Relaxed structures: Pd3Sn

The amount of Lu in Pd3Sn was varied, by putting it in place of one Sn atom in cells of 32 and 16 atoms. In each cell the atoms and the lattice relaxed.

Pd3Sn (Pm-3m), relaxed in mBEEF (VASP):
{"group": "Pm-3m", "cell": {"a": 3.978}, "sites": [["Pd", "3c", 0, 0.5, 0.5], ["Sn", "1a", 0, 0, 0]]}

Pd3Sn (Pm-3m), relaxed in rev-vdW-DF2 (CP2K):
{"group": "Pm-3m", "cell": {"a": 4.05}, "sites": [["Pd", "3c", 0, 0.5, 0.5], ["Sn", "1a", 0, 0, 0]]}

Lu substituting for Sn in Pd3Sn (Pm-3m), 12.5% Lu, relaxed in r2SCAN (our DFT code):
{"group": "Pm-3m", "cell": {"a": 8.017}, "sites": [["Lu", "1a", 0, 0, 0], ["Pd", "12i", 0, 0.2517, 0.2517], ["Pd", "12j", 0.2507, 0.2507, 0.5], ["Sn", "1b", 0.5, 0.5, 0.5], ["Sn", "3c", 0, 0.5, 0.5], ["Sn", "3d", 0, 0, 0.5]]}

Lu substituting for Sn in Pd3Sn (Pm-3m), 12.5% Lu, relaxed in PBEsol (our DFT code):
{"group": "Pm-3m", "cell": {"a": 7.96}, "sites": [["Lu", "1a", 0, 0, 0], ["Pd", "12i", 0, 0.2516, 0.2516], ["Pd", "12j", 0.2507, 0.2507, 0.5], ["Sn", "1b", 0.5, 0.5, 0.5], ["Sn", "3c", 0, 0.5, 0.5], ["Sn", "3d", 0, 0, 0.5]]}

Lu substituting for Sn in Pd3Sn (Pm-3m), 12.5% Lu, relaxed in mBEEF (VASP):
{"group": "Pm-3m", "cell": {"a": 7.976}, "sites": [["Lu", "1a", 0, 0, 0], ["Pd", "12i", 0, 0.2524, 0.2524], ["Pd", "12j", 0.2509, 0.2509, 0.5], ["Sn", "1b", 0.5, 0.5, 0.5], ["Sn", "3c", 0, 0.5, 0.5], ["Sn", "3d", 0, 0, 0.5]]}

Lu substituting for Sn in Pd3Sn (Pm-3m), 12.5% Lu, relaxed in HSE06 (our DFT code):
{"group": "Pm-3m", "cell": {"a": 8.01}, "sites": [["Lu", "1a", 0, 0, 0], ["Pd", "12i", 0, 0.2523, 0.2523], ["Pd", "12j", 0.2508, 0.2508, 0.5], ["Sn", "1b", 0.5, 0.5, 0.5], ["Sn", "3c", 0, 0.5, 0.5], ["Sn", "3d", 0, 0, 0.5]]}

Lu substituting for Sn in Pd3Sn (Pm-3m), 12.5% Lu, relaxed in rev-vdW-DF2 (CP2K):
{"group": "Pm-3m", "cell": {"a": 8.106}, "sites": [["Lu", "1a", 0, 0, 0], ["Pd", "12i", 0, 0.2497, 0.2497], ["Pd", "12j", 0.2502, 0.2502, 0.5], ["Sn", "1b", 0.5, 0.5, 0.5], ["Sn", "3c", 0, 0.5, 0.5], ["Sn", "3d", 0, 0, 0.5]]}

Lu substituting for Sn in Pd3Sn (Pm-3m), 25% Lu, relaxed in r2SCAN (our DFT code):
{"group": "Im-3m", "cell": {"a": 8.029}, "sites": [["Lu", "2a", 0, 0, 0], ["Pd", "24h", 0, 0.2512, 0.2512], ["Sn", "6b", 0, 0, 0.5]]}

Lu substituting for Sn in Pd3Sn (Pm-3m), 25% Lu, relaxed in PBEsol (our DFT code):
{"group": "Im-3m", "cell": {"a": 7.972}, "sites": [["Lu", "2a", 0, 0, 0], ["Pd", "24h", 0, 0.2511, 0.2511], ["Sn", "6b", 0, 0, 0.5]]}

Lu substituting for Sn in Pd3Sn (Pm-3m), 25% Lu, relaxed in LDA (GPAW):
{"group": "Im-3m", "cell": {"a": 7.899}, "sites": [["Lu", "2a", 0, 0, 0], ["Pd", "24h", 0, 0.251, 0.251], ["Sn", "6b", 0, 0, 0.5]]}

Lu substituting for Sn in Pd3Sn (Pm-3m), 25% Lu, relaxed in mBEEF (VASP):
{"group": "Im-3m", "cell": {"a": 7.987}, "sites": [["Lu", "2a", 0, 0, 0], ["Pd", "24h", 0, 0.2518, 0.2518], ["Sn", "6b", 0, 0, 0.5]]}

Lu substituting for Sn in Pd3Sn (Pm-3m), 25% Lu, relaxed in LAK (VASP):
{"group": "Im-3m", "cell": {"a": 8.235}, "sites": [["Lu", "2a", 0, 0, 0], ["Pd", "24h", 0, 0.2507, 0.2507], ["Sn", "6b", 0, 0, 0.5]]}

Lu substituting for Sn in Pd3Sn (Pm-3m), 25% Lu, relaxed in rev-vdW-DF2 (CP2K):
{"group": "Im-3m", "cell": {"a": 8.105}, "sites": [["Lu", "2a", 0, 0, 0], ["Pd", "24h", 0, 0.2497, 0.2497], ["Sn", "6b", 0, 0, 0.5]]}
